Relaxed structures: In8P5Sb3

In In8P5Sb3, one Sb atom in 6 (site 1 of 3) was replaced by As, Se or Te. All runs used one cell of 32 atoms, in which the atoms and the lattice relaxed.

In8P5Sb3 (P1), relaxed in r2SCAN:
32
Lattice="-0.0001 8.6791 -0.0002 -0.6666 4.3394 7.5085 14.2918 2.1696 -0.0034" pbc="T T T"
In 0.022 4.34 0.022
In 0.022 8.679 0.022
P 7.868 4.339 0.717
P 7.868 8.679 0.717
In 10.408 4.339 1.048
In 10.408 8.679 1.048
P 4.402 2.169 1.649
P 4.402 6.509 1.649
In 6.961 2.17 1.876
In 6.961 6.509 1.876
Sb 0.726 4.34 2.659
Sb 0.726 8.679 2.659
In 3.561 4.339 2.867
In 3.561 8.679 2.867
P 11.111 4.339 3.506
P 11.111 8.679 3.506
In 13.668 4.34 3.711
In 13.667 8.679 3.711
P 7.596 6.509 4.419
P 7.596 10.849 4.419
In 10.156 6.509 4.558
In 10.156 10.849 4.558
P 4.186 4.339 5.411
P 4.186 8.679 5.411
In 6.746 8.679 5.633
In 6.746 13.018 5.633
Sb 0.464 6.509 6.268
Sb 0.464 10.849 6.267
In 3.273 6.509 6.563
In 3.272 10.849 6.563
Sb 10.873 6.509 7.257
Sb 10.873 10.849 7.257

In8P5Sb3 (started in P1), relaxed in PBEsol (doubtful: it relaxed to a cell whose proportions differ from the given one's by over 8%):
{"group": "Cm", "cell": {"a": 28.425, "b": 4.315, "c": 7.499, "beta": 95.09}, "sites": [["In", "2a", 0.0011, 0, 0.0036], ["In", "2a", 0.1338, 0, 0.3825], ["In", "2a", 0.135, 0.5, 0.8742], ["In", "2a", 0.2493, 0.5, 0.2499], ["In", "2a", 0.2537, 0, 0.7505], ["In", "2a", 0.3673, 0, 0.1398], ["In", "2a", 0.3694, 0.5, 0.6074], ["In", "2a", 0.4894, 0, 0.4942], ["P", "2a", 0.159, 0.5, 0.2196], ["P", "2a", 0.1633, 0, 0.7211], ["P", "2a", 0.2774, 0, 0.0956], ["P", "2a", 0.2794, 0.5, 0.5886], ["P", "2a", 0.3994, 0, 0.4674], ["Sb", "2a", 0.0339, 0, 0.3551], ["Sb", "2a", 0.0358, 0.5, 0.8337], ["Sb", "2a", 0.4031, 0.5, 0.9669]]}

As substituting for Sb (site 1 of 3) in In8P5Sb3 (P1), 1 in 6, relaxed in r2SCAN:
32
Lattice="0.0001 8.6399 0.0004 -0.664 4.3203 7.4733 14.2314 2.1601 -0.004" pbc="T T T"
In 14.046 6.479 0.002
In 0.04 8.64 0.012
P 7.877 4.334 0.712
P 7.868 8.627 0.708
In 10.422 4.386 1.002
In 10.417 8.574 1
P 4.424 2.16 1.645
P 4.387 6.48 1.64
In 6.939 6.479 1.866
In 6.988 10.801 1.872
Sb 0.699 4.32 2.597
Sb 0.73 8.641 2.645
In 3.534 4.316 2.833
In 3.551 8.644 2.852
P 11.076 4.319 3.487
P 11.074 8.642 3.487
In 13.623 4.329 3.702
In 13.624 8.632 3.704
P 7.566 6.477 4.402
P 7.588 10.803 4.42
In 10.125 6.479 4.536
In 10.144 10.802 4.615
P 4.129 4.319 5.382
P 4.173 8.641 5.387
In 6.726 8.64 5.612
In 6.695 12.96 5.608
Sb 0.433 6.524 6.265
Sb 0.428 10.756 6.262
In 3.245 6.494 6.544
In 3.236 10.786 6.538
Sb 10.841 6.48 7.224
As 10.762 10.801 7.217

As substituting for Sb (site 1 of 3) in In8P5Sb3 (P1), 1 in 6, relaxed in PBEsol (doubtful: it relaxed to a cell whose proportions differ from the given one's by over 8%):
32
Lattice="0.0004 8.5976 0.0005 -0.6594 4.2992 7.4329 14.1546 2.15 -0.0023" pbc="T T T"
In 13.969 6.448 0.009
In 0.056 8.597 0.009
P 7.831 4.312 0.71
P 7.822 8.586 0.705
In 10.364 4.362 0.998
In 10.358 8.536 0.995
P 4.395 2.15 1.636
P 4.359 6.45 1.632
In 6.901 6.448 1.857
In 6.949 10.748 1.862
Sb 0.703 4.297 2.588
Sb 0.73 8.598 2.636
In 3.521 4.296 2.821
In 3.536 8.603 2.841
P 11.012 4.298 3.471
P 11.009 8.6 3.47
In 13.543 4.307 3.678
In 13.544 8.587 3.68
P 7.523 6.445 4.379
P 7.543 10.752 4.397
In 10.07 6.447 4.515
In 10.088 10.749 4.59
P 4.106 4.299 5.356
P 4.154 8.599 5.36
In 6.695 8.598 5.583
In 6.661 12.897 5.579
Sb 0.435 6.5 6.225
Sb 0.43 10.696 6.222
In 3.231 6.464 6.509
In 3.223 10.733 6.502
Sb 10.795 6.449 7.187
As 10.702 10.748 7.18

Se substituting for Sb (site 1 of 3) in In8P5Sb3 (P1), 1 in 6, relaxed in r2SCAN:
32
Lattice="-0.0105 8.6943 0.0141 -0.6753 4.3601 7.5349 14.2011 2.1563 -0.0144" pbc="T T T"
In 14.131 6.494 -0.005
In 0.055 8.691 0.052
P 7.832 4.365 0.711
P 7.815 8.671 0.714
In 10.351 4.326 1.052
In 10.335 8.691 1.059
P 4.401 2.172 1.653
P 4.355 6.515 1.655
In 6.908 6.515 1.89
In 6.957 10.863 1.9
Sb 0.688 4.357 2.638
Sb 0.734 8.707 2.692
In 3.547 4.335 2.86
In 3.571 8.693 2.888
P 11.048 4.359 3.521
P 11.042 8.672 3.524
In 13.604 4.339 3.71
In 13.601 8.686 3.715
P 7.503 6.52 4.436
P 7.541 10.872 4.468
In 10.049 6.513 4.561
In 10.09 10.858 4.559
P 4.096 4.349 5.422
P 4.136 8.699 5.439
In 6.693 8.694 5.657
In 6.655 13.042 5.659
Sb 0.42 6.546 6.302
Sb 0.405 10.862 6.311
In 3.251 6.534 6.602
In 3.235 10.855 6.603
Sb 10.817 6.522 7.256
Se 10.715 10.876 7.282

Se substituting for Sb (site 1 of 3) in In8P5Sb3 (P1), 1 in 6, relaxed in PBEsol (doubtful: it relaxed to a cell whose proportions differ from the given one's by over 8%):
32
Lattice="-0.0062 8.6471 0.0066 -0.6686 4.3297 7.4875 14.1288 2.1515 -0.014" pbc="T T T"
In 14.054 6.468 -0.01
In 0.079 8.645 0.056
P 7.79 4.342 0.704
P 7.774 8.625 0.702
In 10.3 4.302 1.04
In 10.287 8.656 1.04
P 4.378 2.16 1.643
P 4.332 6.482 1.64
In 6.875 6.481 1.874
In 6.929 10.807 1.88
Sb 0.694 4.327 2.619
Sb 0.743 8.655 2.687
In 3.536 4.315 2.841
In 3.564 8.648 2.869
P 10.989 4.338 3.498
P 10.985 8.625 3.498
In 13.527 4.321 3.682
In 13.527 8.638 3.685
P 7.463 6.482 4.407
P 7.502 10.811 4.435
In 9.996 6.48 4.532
In 10.041 10.804 4.522
P 4.073 4.321 5.39
P 4.122 8.65 5.402
In 6.667 8.645 5.621
In 6.625 12.971 5.617
Sb 0.426 6.505 6.256
Sb 0.412 10.796 6.259
In 3.24 6.5 6.559
In 3.223 10.792 6.556
Sb 10.786 6.486 7.204
Se 10.664 10.811 7.229

Te substituting for Sb (site 1 of 3) in In8P5Sb3 (P1), 1 in 6, relaxed in r2SCAN:
32
Lattice="-0.0002 8.7386 0.0001 -0.6692 4.3694 7.548 14.2681 2.1843 -0.0104" pbc="T T T"
In 0.152 4.368 0.018
In 0.048 8.739 0.049
P 7.833 4.378 0.715
P 7.828 8.73 0.713
In 10.345 4.287 1.088
In 10.341 8.816 1.085
P 4.389 2.186 1.658
P 4.38 6.553 1.655
In 6.949 2.186 1.888
In 6.939 6.554 1.894
Sb 0.717 4.37 2.688
Sb 0.745 8.74 2.688
In 3.577 4.37 2.88
In 3.594 8.738 2.887
P 11.091 4.387 3.529
P 11.091 8.721 3.528
In 13.657 4.359 3.708
In 13.658 8.751 3.709
P 7.549 6.555 4.443
P 7.568 10.923 4.451
In 10.12 10.922 4.48
In 10.098 6.555 4.564
P 4.156 4.366 5.435
P 4.164 8.741 5.441
In 6.727 8.736 5.658
In 6.722 13.112 5.654
Sb 0.462 6.526 6.287
Sb 0.457 10.95 6.287
In 3.291 6.554 6.601
In 3.285 10.922 6.601
Sb 10.866 6.553 7.266
Te 10.847 10.921 7.295

Te substituting for Sb (site 1 of 3) in In8P5Sb3 (P1), 1 in 6, relaxed in PBEsol (doubtful: it relaxed to a cell whose proportions differ from the given one's by over 8%):
32
Lattice="-0.0003 8.6897 -0.0001 -0.665 4.3448 7.5042 14.1896 2.172 -0.0094" pbc="T T T"
In 0.152 4.342 0.015
In 0.061 8.689 0.062
P 7.786 4.354 0.71
P 7.78 8.681 0.707
In 10.288 4.262 1.079
In 10.284 8.768 1.075
P 4.361 2.174 1.647
P 4.35 6.516 1.643
In 6.913 2.174 1.877
In 6.899 6.517 1.881
Sb 0.719 4.346 2.675
Sb 0.75 8.692 2.691
In 3.562 4.345 2.866
In 3.584 8.69 2.873
P 11.024 4.363 3.511
P 11.024 8.671 3.509
In 13.571 4.338 3.681
In 13.572 8.699 3.681
P 7.502 6.518 4.417
P 7.522 10.862 4.426
In 10.038 6.518 4.54
In 10.064 10.861 4.461
P 4.133 4.342 5.406
P 4.143 8.692 5.412
In 6.694 8.687 5.627
In 6.686 13.038 5.622
Sb 0.462 6.485 6.242
Sb 0.456 10.892 6.241
In 3.273 6.519 6.561
In 3.266 10.86 6.561
Sb 10.82 6.516 7.223
Te 10.792 10.859 7.255
